Computed properties of Ba2HfS2Se2 (I4/mmm)

The starting structure is a calculated one from the Alexandria database (agm004541803).

We optimised the atoms and lattice with plane-wave HSE06 in our DFT code, keeping the symmetry. For comparison we relaxed it with r2SCAN (our DFT code), rVV10+SOC (our DFT code) and the machine-learned potential PET-OMat-S.

Computing times, on virtual CPUs of a shared AMD EPYC server
Method | k-points | One run
HSE06 (our DFT code) | 5×5×5 | 46 s on 4 CPUs
HSE06 (VASP) | 3×3×3 | not given
r2SCAN (our DFT code) | 5×5×5 | 48 s on 1 CPU
rVV10+SOC (our DFT code) | 5×5×5 | 29 s on 2 CPUs
DD-r2SCANH (our DFT code) | 3×3×3 | 51 s on 1 CPU
PET-OMat-S | n/a | under 1 s on 1 CPU
One run is the wall time to compute the 7-atom cell from scratch, at fixed geometry with those k-points, plus any analysis of its bands, orbitals and charges, which differs between methods. One run of DD-r2SCANH (our DFT code) leaves out the run for its permittivity. Semilocal runs correct the energies, forces and stresses of HSE06 (VASP) for a coarse k-mesh, and a single run's time leaves them out.

The formation energy's elemental references include the S8 molecule.

The crystal is tetragonal (I4/mmm). Its primitive cell in extended XYZ format, in Å:
7
Lattice="0 -4.96 0 -4.96 0 0 2.48 -2.48 -8.203" pbc="T T T"
S 0 -2.48 0
S -2.48 0 0
Se -2.48 -2.48 -5.515
Se 0 -4.96 -2.688
Ba -2.48 -2.48 -2.278
Ba 0 -4.96 -5.925
Hf 0 0 0

Hf has 4 S at 2.48 and 2 Se at 2.69 Å.

At 0 K, HSE06 finds no imaginary vibration at the zone centre.

Property | Method and value
Band gap (eV) | HSE06 gives 1.44, r2SCAN gives 1.02, rVV10+SOC gives 0.61
Formation energy (eV/atom) | HSE06 gives −2.113, r2SCAN gives −2.214, rVV10+SOC gives −1.996, PET-OMat-S gives −1.892
Volume per atom (Å³) | HSE06 gives 28.83, r2SCAN gives 28.91, rVV10+SOC gives 29.24, PET-OMat-S gives 29.27
Bulk modulus (GPa) | rVV10+SOC gives 56, PET-OMat-S gives 52
Harmonic-mean hole mass (m_e) | rVV10+SOC gives 0.45
Shear modulus (GPa) | rVV10+SOC gives 29, PET-OMat-S gives 27

In HSE06 the gap is direct; the valence edge is mainly Se p and S p; the conduction edge is mainly Hf d. The hybrid DD-r2SCANH in our DFT code disagrees on the band gap, giving 1.80 eV. GLLB-SC in the program GPAW has no result, as it failed a test of convergence.